Relaxed structures: Mg2AlBiO6

One point defect at a time was put into Mg2AlBiO6: O vacancy (site 2 of 2); Mg vacancy (site 2 of 2); Bi vacancy. The perfect cell has 40 atoms. Its lattice was held, and the atoms relaxed.

Mg2AlBiO6 (R3), relaxed in r2SCAN+rVV10:
{"group": "R3", "cell": {"a": 5.148, "c": 13.738}, "sites": [["Al", "3a", 0, 0, 0.5019], ["Bi", "3a", 0, 0, 0.0003], ["Mg", "3a", 0, 0, 0.2089], ["Mg", "3a", 0, 0, 0.7131], ["O", "9b", 0.0023, 0.2885, 0.599], ["O", "9b", 0.0078, 0.6415, 0.772]]}

A neutral O vacancy (site 2 of 2) in Mg2AlBiO6 (R3), 40-atom cell, relaxed in r2SCAN:
39
Lattice="-5.1591 2.9786 -4.5935 -5.1591 -2.9786 4.5935 0 5.9572 4.5935" pbc="T T T"
O -4.194 1.402 -1.521
O -4.192 4.621 -1.463
O -7.004 2.964 -1.365
Mg -5.083 3.012 -0.787
Bi -2.582 4.448 0.007
Bi -7.702 4.468 0.014
Bi -5.24 0.151 0.19
O -8.452 -0.182 0.866
O -0.725 1.669 0.945
O -3.726 2.939 0.943
O -8.842 2.991 0.904
O -5.875 4.105 0.942
O -3.356 6.111 0.901
O -6.215 7.432 0.911
O -3.287 -0.261 0.999
Mg -2.576 1.447 1.719
Mg -7.874 1.488 1.764
Mg -5.16 5.984 1.824
Al -5.067 3.146 2.451
O -6.796 2.768 3.044
O -4.282 -1.64 3.123
O -7.008 0.065 3.086
O -4.215 1.628 3.121
O -1.69 2.827 3.146
O -9.595 4.495 3.104
O -6.817 6.059 3.057
O -1.615 6.054 3.143
O -4.477 4.616 3.259
Mg -7.696 4.472 3.905
Mg -5.149 -0.005 3.95
Mg -2.616 4.523 4.016
O -5.918 1.261 5.521
O -3.331 3.157 5.482
O -6.303 4.388 5.491
Mg -5.169 2.985 6.291
Al -7.722 4.44 6.815
Al -5.186 0.022 6.857
Al -2.589 4.443 6.854
Bi -5.153 2.955 9.152

A neutral O vacancy (site 2 of 2) in Mg2AlBiO6 (R3), 40-atom cell, relaxed in PBEsol:
39
Lattice="-5.1764 2.9886 -4.5947 -5.1764 -2.9886 4.5947 0 5.9772 4.5947" pbc="T T T"
O -4.211 1.402 -1.517
O -4.205 4.637 -1.466
O -7.03 2.975 -1.365
Mg -5.103 3.024 -0.793
Bi -7.73 4.484 0.021
Bi -2.592 4.463 0.013
Bi -5.254 0.151 0.19
O -8.473 -0.189 0.868
O -0.727 1.682 0.947
O -3.75 2.943 0.945
O -8.882 3 0.906
O -5.888 4.118 0.941
O -3.367 6.141 0.904
O -6.242 7.454 0.916
O -3.296 -0.265 1.001
Mg -2.585 1.451 1.718
Mg -7.897 1.495 1.759
Mg -5.177 6 1.821
Al -5.083 3.152 2.453
O -6.821 2.777 3.039
O -4.297 -1.646 3.122
O -7.031 0.067 3.081
O -4.228 1.63 3.121
O -1.7 2.837 3.143
O -9.625 4.513 3.103
O -6.834 6.08 3.063
O -1.618 6.074 3.142
O -4.491 4.632 3.259
Mg -5.167 -0.006 3.944
Mg -7.721 4.486 3.901
Mg -2.623 4.537 4.011
O -5.932 1.263 5.523
O -3.341 3.179 5.486
O -6.328 4.404 5.492
Mg -5.186 2.997 6.29
Al -7.748 4.456 6.82
Al -5.203 0.023 6.863
Al -2.597 4.458 6.86
Bi -5.169 2.965 9.161

A neutral O vacancy (site 2 of 2) in Mg2AlBiO6 (R3), 40-atom cell, relaxed in r2SCAN+rVV10:
39
Lattice="-5.148 2.9722 -4.5792 -5.148 -2.9722 4.5792 0 5.9445 4.5792" pbc="T T T"
O -4.189 1.399 -1.513
O -4.181 4.609 -1.459
O -6.989 2.958 -1.361
Mg -5.074 3.006 -0.782
Bi -2.576 4.437 0.009
Bi -7.687 4.46 0.016
Bi -5.234 0.159 0.195
O -8.431 -0.183 0.864
O -0.725 1.667 0.942
O -3.719 2.93 0.94
O -8.822 2.982 0.901
O -5.859 4.101 0.938
O -3.351 6.1 0.897
O -6.204 7.413 0.908
O -3.281 -0.257 0.993
Mg -2.57 1.444 1.713
Mg -7.848 1.485 1.754
Mg -5.15 5.967 1.819
Al -5.055 3.138 2.443
O -6.782 2.762 3.033
O -4.273 -1.635 3.113
O -6.991 0.063 3.077
O -4.206 1.621 3.113
O -1.688 2.824 3.135
O -9.571 4.485 3.095
O -6.802 6.044 3.05
O -1.611 6.039 3.132
O -4.467 4.607 3.249
Mg -5.137 -0.006 3.937
Mg -7.679 4.459 3.891
Mg -2.613 4.514 4
O -5.902 1.26 5.502
O -3.327 3.154 5.466
O -6.288 4.378 5.471
Mg -5.158 2.979 6.271
Al -5.173 0.022 6.837
Al -7.706 4.43 6.795
Al -2.584 4.435 6.832
Bi -5.142 2.947 9.126

A neutral Mg vacancy (site 2 of 2) in Mg2AlBiO6 (R3), 40-atom cell, spin-polarized, relaxed in r2SCAN:
{"group": "R3", "cell": {"a": 10.318, "c": 13.78}, "sites": [["Al", "3a", 0, 0, 0.5096], ["Al", "9b", 0.168, 0.8283, 0.8379], ["Bi", "3a", 0, 0, 0.0019], ["Bi", "9b", 0.1694, 0.8232, 0.3324], ["Mg", "3a", 0, 0, 0.2134], ["Mg", "9b", 0.167, 0.3364, 0.0463], ["Mg", "9b", 0.1689, 0.8308, 0.5431], ["O", "9b", 0.0022, 0.8526, 0.5897], ["O", "9b", 0.0173, 0.6672, 0.4368], ["O", "9b", 0.0209, 0.1718, 0.4348], ["O", "9b", 0.0226, 0.3372, 0.9344], ["O", "9b", 0.0263, 0.8373, 0.9323], ["O", "9b", 0.1365, 0.4665, 0.4432], ["O", "9b", 0.1604, 0.0102, 0.1067], ["O", "9b", 0.1615, 0.6864, 0.9326]]}

A neutral Mg vacancy (site 2 of 2) in Mg2AlBiO6 (R3), 40-atom cell, spin-polarized, relaxed in PBEsol:
{"group": "R3", "cell": {"a": 10.353, "c": 13.784}, "sites": [["Al", "3a", 0, 0, 0.508], ["Al", "9b", 0.1683, 0.8292, 0.8373], ["Bi", "3a", 0, 0, 0.0018], ["Bi", "9b", 0.1705, 0.8233, 0.3325], ["Mg", "3a", 0, 0, 0.2141], ["Mg", "9b", 0.1674, 0.3365, 0.0468], ["Mg", "9b", 0.1695, 0.3391, 0.5432], ["O", "9b", 0.0032, 0.8537, 0.5891], ["O", "9b", 0.0173, 0.6674, 0.4372], ["O", "9b", 0.0203, 0.1702, 0.4344], ["O", "9b", 0.0234, 0.3368, 0.9343], ["O", "9b", 0.027, 0.837, 0.9327], ["O", "9b", 0.1367, 0.4662, 0.4432], ["O", "9b", 0.1599, 0.0098, 0.1072], ["O", "9b", 0.161, 0.6864, 0.9327]]}

A neutral Mg vacancy (site 2 of 2) in Mg2AlBiO6 (R3), 40-atom cell, spin-polarized, relaxed in r2SCAN+rVV10:
{"group": "R3", "cell": {"a": 10.296, "c": 13.738}, "sites": [["Al", "3a", 0, 0, 0.5081], ["Al", "9b", 0.1668, 0.8274, 0.8383], ["Bi", "3a", 0, 0, 0.0015], ["Bi", "9b", 0.1697, 0.8237, 0.3322], ["Mg", "3a", 0, 0, 0.2134], ["Mg", "9b", 0.1672, 0.3365, 0.0468], ["Mg", "9b", 0.1685, 0.3373, 0.5427], ["O", "9b", 0.0017, 0.8526, 0.5896], ["O", "9b", 0.0173, 0.6679, 0.4371], ["O", "9b", 0.0211, 0.1737, 0.4351], ["O", "9b", 0.0225, 0.3362, 0.9341], ["O", "9b", 0.0253, 0.8361, 0.9327], ["O", "9b", 0.139, 0.4708, 0.443], ["O", "9b", 0.161, 0.0106, 0.1067], ["O", "9b", 0.1618, 0.6863, 0.9327]]}

A neutral Bi vacancy in Mg2AlBiO6 (R3), 40-atom cell, spin-polarized, relaxed in r2SCAN:
{"group": "R3", "cell": {"a": 10.318, "c": 13.78}, "sites": [["Al", "3a", 0, 0, 0.5005], ["Al", "9b", 0.0085, 0.5056, 0.5008], ["Bi", "9b", 0.0011, 0.5017, 0.001], ["Mg", "3a", 0, 0, 0.1894], ["Mg", "3a", 0, 0, 0.7122], ["Mg", "9b", 0.0016, 0.4994, 0.2091], ["Mg", "9b", 0.0112, 0.5037, 0.7121], ["O", "9b", 0.0003, 0.354, 0.6013], ["O", "9b", 0.0146, 0.6686, 0.4353], ["O", "9b", 0.0157, 0.1708, 0.4378], ["O", "9b", 0.0263, 0.8207, 0.9316], ["O", "9b", 0.1449, 0.1422, 0.5983], ["O", "9b", 0.1602, 0.4857, 0.4413], ["O", "9b", 0.1621, 0.689, 0.9304], ["O", "9b", 0.1684, 0.4895, 0.7833]]}

A neutral Bi vacancy in Mg2AlBiO6 (R3), 40-atom cell, spin-polarized, relaxed in PBEsol:
{"group": "R3", "cell": {"a": 10.353, "c": 13.784}, "sites": [["Al", "3a", 0, 0, 0.5], ["Al", "9b", 0.0098, 0.5058, 0.5004], ["Bi", "9b", 0.0012, 0.5019, 0.0008], ["Mg", "3a", 0, 0, 0.185], ["Mg", "3a", 0, 0, 0.7124], ["Mg", "9b", 0.0005, 0.5006, 0.2102], ["Mg", "9b", 0.0123, 0.5041, 0.7127], ["O", "9b", 0.0015, 0.3545, 0.6018], ["O", "9b", 0.0143, 0.6687, 0.4351], ["O", "9b", 0.016, 0.1712, 0.438], ["O", "9b", 0.0288, 0.8187, 0.9313], ["O", "9b", 0.1442, 0.1413, 0.5982], ["O", "9b", 0.1616, 0.4857, 0.4417], ["O", "9b", 0.1637, 0.6893, 0.93], ["O", "9b", 0.1671, 0.4872, 0.7837]]}

A neutral Bi vacancy in Mg2AlBiO6 (R3), 40-atom cell, spin-polarized, relaxed in r2SCAN+rVV10:
{"group": "R3", "cell": {"a": 10.296, "c": 13.738}, "sites": [["Al", "3a", 0, 0, 0.5003], ["Al", "9b", 0.0088, 0.5059, 0.5011], ["Bi", "9b", 0.0011, 0.5016, 0.0007], ["Mg", "3a", 0, 0, 0.1902], ["Mg", "3a", 0, 0, 0.7121], ["Mg", "9b", 0.0011, 0.4991, 0.2092], ["Mg", "9b", 0.0112, 0.504, 0.7121], ["O", "9b", 0.0001, 0.3543, 0.6007], ["O", "9b", 0.0147, 0.6689, 0.4357], ["O", "9b", 0.0153, 0.1708, 0.4377], ["O", "9b", 0.0257, 0.8217, 0.9321], ["O", "9b", 0.1447, 0.1425, 0.5983], ["O", "9b", 0.1601, 0.4858, 0.441], ["O", "9b", 0.1626, 0.6892, 0.9304], ["O", "9b", 0.1688, 0.4899, 0.7831]]}
